Relaxed structures: Cd2SeTe

Films of Cd2SeTe with (11-20) faces were cut to different thicknesses. Each has the bulk's composition, and bare surfaces. The in-plane lattice was held at the bulk's, and all atoms relaxed.

The (11-20) surface of Cd2SeTe (P3m1), 4.5 Å film, relaxed in r2SCAN (VASP):
8
Lattice="7.3469 0 0 0 7.7717 0 0 0 15.2258" pbc="T T F"
Te 2.633 1.325 6.114
Se 6.287 3.858 6.438
Cd 0.099 1.653 7.205
Cd 3.852 3.526 7.299
Cd 3.852 7.412 7.927
Cd 0.099 5.539 8.021
Se 6.287 7.744 8.788
Te 2.633 5.211 9.111

The (11-20) surface of Cd2SeTe (P3m1), 4.5 Å film, relaxed in PBEsol (VASP):
8
Lattice="7.2802 0 0 0 7.7025 0 0 0 15.2258" pbc="T T F"
Te 2.607 1.333 6.121
Se 6.231 3.805 6.423
Cd 0.096 1.621 7.224
Cd 3.818 3.511 7.311
Cd 3.818 7.362 7.915
Cd 0.096 5.473 8.002
Se 6.231 7.656 8.803
Te 2.607 5.184 9.104

The (11-20) surface of Cd2SeTe (P3m1), 4.5 Å film, relaxed in LDA (CP2K):
8
Lattice="7.2375 0 0 0 7.641 0 0 0 15.2258" pbc="T T F"
Te 2.589 1.335 6.124
Se 6.195 3.76 6.418
Cd 0.094 1.598 7.239
Cd 3.8 3.495 7.315
Cd 3.8 7.316 7.911
Cd 0.094 5.418 7.987
Se 6.195 7.581 8.808
Te 2.589 5.155 9.102

The (11-20) surface of Cd2SeTe (P3m1), 6.7 Å film, relaxed in r2SCAN (VASP):
12
Lattice="7.3469 0 0 0 7.7717 0 0 0 17.4516" pbc="T T F"
Te 2.716 1.081 6.204
Se 6.39 4.007 6.437
Cd 3.909 3.459 6.905
Cd 0.148 1.728 6.988
Cd 3.6 0.117 8.726
Se 6.333 0.06 8.726
Te 2.633 5.178 8.726
Cd 7.064 5.181 8.726
Cd 0.148 1.728 10.463
Cd 3.909 3.459 10.546
Se 6.39 4.007 11.015
Te 2.716 1.081 11.248

The (11-20) surface of Cd2SeTe (P3m1), 6.7 Å film, relaxed in LDA (CP2K):
12
Lattice="7.2375 0 0 0 7.641 0 0 0 17.4516" pbc="T T F"
Te 2.674 1.064 6.238
Se 6.3 3.939 6.458
Cd 0.137 1.689 7.041
Cd 3.851 3.411 6.957
Se 6.23 0.019 8.726
Cd 3.558 0.149 8.726
Te 2.588 5.131 8.726
Cd 6.973 5.06 8.726
Cd 0.137 1.689 10.41
Cd 3.851 3.411 10.494
Se 6.3 3.939 10.994
Te 2.674 1.064 11.214

The (11-20) surface of Cd2SeTe (P3m1), 8.9 Å film, relaxed in r2SCAN (VASP):
16
Lattice="7.3469 0 0 0 7.7717 0 0 0 19.6773" pbc="T T F"
Te 2.718 1.153 6.078
Se 6.403 3.946 6.475
Cd 3.932 3.433 7.034
Cd 0.213 1.708 7.104
Cd 3.666 0.067 8.484
Cd 7.132 5.199 8.662
Se 6.352 0.028 8.753
Te 2.669 5.191 8.801
Te 2.669 1.305 10.876
Se 6.352 3.914 10.924
Cd 7.132 1.313 11.015
Cd 3.666 3.952 11.193
Cd 0.213 5.594 12.573
Cd 3.932 7.319 12.643
Se 6.403 0.06 13.202
Te 2.718 5.039 13.599

The (11-20) surface of Cd2SeTe (P3m1), 8.9 Å film, relaxed in LDA (CP2K):
16
Lattice="7.2375 0 0 0 7.641 0 0 0 19.6773" pbc="T T F"
Te 2.676 1.135 6.128
Se 6.312 3.879 6.519
Cd 3.875 3.381 7.1
Cd 0.203 1.668 7.162
Cd 3.616 0.093 8.513
Cd 7.033 5.088 8.692
Se 6.253 0.002 8.774
Te 2.625 5.129 8.823
Te 2.625 1.309 10.854
Se 6.253 3.823 10.904
Cd 7.033 1.268 10.985
Cd 3.616 3.914 11.164
Cd 0.203 5.488 12.516
Cd 3.875 7.201 12.577
Se 6.312 0.059 13.159
Te 2.676 4.956 13.549
